Relaxed structures: WSi2

Biaxial strain was applied to WSi2 in the (0001) plane. Positive strain is tensile. The atoms and the rest of the lattice relaxed, so that the only stress is the imposed one.

WSi2 (P6222), -1.2% biaxial strain in the (0001) plane, relaxed in PBE (Quantum ESPRESSO):
{"group": "P6_222", "cell": {"a": 4.557, "c": 6.703}, "sites": [["Si", "6j", 0.1637, 0.3275, 0.5], ["W", "3d", 0, 0.5, "1/6"]]}

WSi2 (P6222), -2.4% biaxial strain in the (0001) plane, relaxed in PBE (Quantum ESPRESSO):
{"group": "P6_222", "cell": {"a": 4.501, "c": 6.763}, "sites": [["Si", "6j", 0.1639, 0.3278, 0.5], ["W", "3d", 0, 0.5, "1/6"]]}

WSi2 (P6222), -3.6% biaxial strain in the (0001) plane, relaxed in PBE (Quantum ESPRESSO):
{"group": "P6_222", "cell": {"a": 4.446, "c": 6.826}, "sites": [["Si", "6j", 0.1641, 0.3281, 0.5], ["W", "3d", 0, 0.5, "1/6"]]}

WSi2 (P6222), -3.6% biaxial strain in the (0001) plane, other dimensions held, relaxed in PBE (Quantum ESPRESSO):
{"group": "P6_222", "cell": {"a": 4.446, "c": 6.645}, "sites": [["Si", "6j", 0.1637, 0.3275, 0.5], ["W", "3d", 0, 0.5, "1/6"]]}
